Crystal record: Ca6Y2Co4O15 (C2)

The starting structure is that of Sr6Y2Al4O15 (C2), with Al replaced by Co, and Sr replaced by Ca.

Method
VASP relaxed the atoms and the lattice in PBE+U, with PBE PAW potentials (O, Ca_pv, Co, Y_sv), a 520 eV cutoff, Gaussian smearing of 0.05 eV, U = 3.32 eV on Co d and 4×4×3 k-points along the computed cell's own vectors. r2SCAN was run once at that geometry, with no U, from the same starting spins. The spins are collinear and spin–orbit coupling is left out, so no moment has an orbital part. An atom's moment is the part within a sphere round it, so the atoms' moments needn't add up to the cell's. In a test, such moments on V to Ni lay typically 0.2 to 0.4 μB from measured ordered moments. In a test, a search of spin orders like the one below ended with antiparallel spins for three in four known antiferromagnets, and with parallel ones for seven in eight ferromagnets.

Computing times, on virtual CPUs of a shared server
Method | k-points | Work | Runs | Total CPU time
PBE+U (VASP) | 4×4×3 | 1 cell of 27 atoms, relaxed | 31 | 50 h
r2SCAN (VASP) | 4×4×3 | 1 cell of 27 atoms, fixed geometry | 1 | 3.6 h
A total includes any relaxation, mostly from another method's geometry, and further runs for band edges, spin states, other properties or references, whose cells and meshes can differ.

The PBE+U formation energy is against the pure elements, each relaxed by the same method but with no U on Co. It includes the fitted corrections of Wang et al. (2021) that the Materials Project uses: −0.687 eV for each O and −1.638 eV for each Co. In a test on known compounds, such values lay typically 0.05 eV per atom from measured enthalpies, and over 0.18 in one case of ten. It doesn't show whether the crystal is stable against other compounds.

Structure
The crystal is monoclinic (C2). Its 27-atom cell in fractional coordinates:
a, b, c = 9.12, 9.12, 7.615 Å; α, β, γ = 90.16°, 90.16°, 37°
O 0.9202 0.8165 0.0488
O 0.1835 0.0798 0.9512
O 0.4316 0.1288 0.2133
O 0.8712 0.5684 0.7867
O 0.8663 0.5624 0.2032
O 0.4376 0.1337 0.7968
O 0.4224 0.7646 0.2828
O 0.2354 0.5776 0.7172
O 0.8939 0.1814 0.2702
O 0.8186 0.1061 0.7298
O 0.3344 0.5216 0.3295
O 0.4784 0.6656 0.6705
O 0.7743 0.8528 0.4748
O 0.1472 0.2257 0.5252
O 0.4913 0.5087 0
Ca 0.7072 0.6378 0.5004
Ca 0.3622 0.2928 0.4996
Ca 0.6022 0.6791 0.974
Ca 0.3209 0.3978 0.026
Ca 0.0506 0.9494 0
Ca 0.1352 0.8648 0.5
Co 0.7726 0.8345 0.2311
Co 0.1655 0.2274 0.7689
Co 0.564 0.4584 0.2503
Co 0.5416 0.436 0.7497
Y 0.8373 0.8364 0.7602
Y 0.1636 0.1627 0.2398

Spin moments in μB, in the same order of atoms:
PBE+U: 0.17 −0.17 0.16 −0.16 0.18 −0.18 −0.14 0.14 −0.20 0.20 −0.28 0.28 0.18 −0.18 0.00 0.01 −0.01 −0.01 0.01 0.00 0.00 3.00 −3.00 −2.92 2.92 0.03 −0.03
r2SCAN: 0.19 −0.19 0.18 −0.18 0.20 −0.20 −0.16 0.16 −0.22 0.22 −0.31 0.31 0.20 −0.20 0.00 0.01 −0.01 −0.01 0.01 0.00 0.00 2.95 −2.95 −2.86 2.86 0.02 −0.02

Results
Net spin moment of the 27-atom cell: PBE+U gives 0.00 μB, r2SCAN gives 0.00 μB
Formation energy: PBE+U gives −2.669 eV/atom
Volume: PBE+U gives 14.12 Å³ per atom

In PBE+U the state given has antiparallel spins that cancel, and a gap at the computed k-points. Its spins started with sizes of 4 μB on Co. The crystal was first relaxed from a start with parallel spins, and two other patterns of signs were then tried at that geometry. The lower lay 46 meV per atom of Co below the first state, so it was relaxed in its turn and is the one given. The first had parallel spins, with a net moment of 16.00 μB for this cell. An order that wasn't tried may lie lower. The same was done from low starting moments on Co, which ended 56 meV per atom higher, with up to 1.8 μB on Co. The relaxation kept the symmetry of the atoms and their starting spins. Any distortions of under 0.02 Å were then averaged out.